Relaxed structures: WMoTe4

In WMoTe4, every W atom was replaced by Nb or Ta. Each began in the structure of WMoTe4, and the atoms and the lattice relaxed within its symmetry.

WMoTe4 (Amm2), relaxed in BEEF-vdW (VASP):
{"group": "Amm2", "cell": {"a": 3.576, "b": 15.086, "c": 6.178}, "sites": [["Mo", "2b", 0.5, 0, 0.4974], ["Te", "4d", 0, 0.1205, 0.332], ["Te", "4e", 0.5, 0.1203, 0.8313], ["W", "2a", 0, 0, 0.999]]}

NbMoTe4 (Amm2), relaxed in r2SCAN+rVV10 (VASP):
{"group": "Amm2", "cell": {"a": 3.657, "b": 13.885, "c": 6.255}, "sites": [["Mo", "2b", 0.5, 0, 0.5106], ["Nb", "2a", 0, 0, 0.984], ["Te", "4d", 0, 0.1248, 0.3352], ["Te", "4e", 0.5, 0.1337, 0.829]]}

NbMoTe4 (Amm2), relaxed in rev-vdW-DF2 (VASP):
{"group": "Amm2", "cell": {"a": 3.646, "b": 13.724, "c": 6.226}, "sites": [["Mo", "2b", 0.5, 0, 0.5098], ["Nb", "2a", 0, 0, 0.9845], ["Te", "4d", 0, 0.1274, 0.3351], ["Te", "4e", 0.5, 0.1364, 0.8292]]}

NbMoTe4 (Amm2), relaxed in BEEF-vdW (VASP):
{"group": "Amm2", "cell": {"a": 3.668, "b": 14.371, "c": 6.285}, "sites": [["Mo", "2b", 0.5, 0, 0.511], ["Nb", "2a", 0, 0, 0.984], ["Te", "4d", 0, 0.1223, 0.3351], ["Te", "4e", 0.5, 0.131, 0.829]]}

TaMoTe4 (Amm2), relaxed in rev-vdW-DF2 (VASP):
{"group": "Amm2", "cell": {"a": 3.643, "b": 13.816, "c": 6.23}, "sites": [["Mo", "2b", 0.5, 0, 0.51], ["Ta", "2a", 0, 0, 0.9843], ["Te", "4d", 0, 0.1266, 0.3347], ["Te", "4e", 0.5, 0.1355, 0.8297]]}

TaMoTe4 (Amm2), relaxed in BEEF-vdW (VASP):
{"group": "Amm2", "cell": {"a": 3.659, "b": 14.555, "c": 6.29}, "sites": [["Mo", "2b", 0.5, 0, 0.5105], ["Ta", "2a", 0, 0, 0.9843], ["Te", "4d", 0, 0.1211, 0.3345], ["Te", "4e", 0.5, 0.1293, 0.8297]]}
